Computed properties of Ga5NP3As (Imm2)

This crystal was derived from In5NP3As (Imm2; itself made from InP by substitution) by replacing In by Ga.

r2SCAN: meta-GGA DFT, gave the structure
PBE0: hybrid DFT, at the r2SCAN geometry
PBEsol: plane-wave DFT, relaxed for itself

Computing times, on virtual CPUs of a shared Intel Xeon (Granite Rapids) server
Method | k-points | One run
r2SCAN | 7×7×7 | 3.2 min on 2 CPUs
PBEsol | 7×7×7 | 2.8 min on 1 CPU
r2SCAN+D3(BJ) | 7×7×7 | 2.4 min on 1 CPU
PBE0 | 4×4×4 | 2.1 min on 6 CPUs
One run is the wall time to compute the 10-atom cell from scratch, at fixed geometry with those k-points, plus any analysis of its bands, orbitals and charges, which differs between methods.

The formation energy's elemental references include orthorhombic P.

The crystal is orthorhombic (Imm2). Its primitive cell in JSON:
{"lattice_angstrom": [[0.0, -3.7663, 0.0], [-3.7662, 0.0, 0.0], [1.8831, -1.8831, -13.135]], "species": ["N", "P", "P", "P", "As", "Ga", "Ga", "Ga", "Ga", "Ga"], "fractional": [[0.0493, 0.4507, 0.9015], [0.8557, 0.6443, 0.2886], [0.6375, 0.8625, 0.725], [0.4611, 0.0389, 0.0779], [0.2464, 0.2536, 0.5072], [0.0135, 0.9865, 0.973], [0.4087, 0.5913, 0.1826], [0.803, 0.197, 0.3941], [0.1898, 0.8102, 0.6204], [0.585, 0.415, 0.8299]]}

Property | r2SCAN | PBE0 | PBEsol
Band gap (eV) | 0.87 | 1.93 | 0.46
Formation energy (eV/atom) | −0.387 | n/a | −0.288
Volume per atom (Å³) | 18.63 | n/a | 18.53
Bulk modulus (GPa) | 96 | n/a | 92

In r2SCAN the gap is direct; the valence edge is mainly P p and As p. The tight-binding model GFN1-xTB disagrees on the volume per atom, giving 20.69 Å³.

At 0 K, PBEsol finds no imaginary vibration at the zone centre.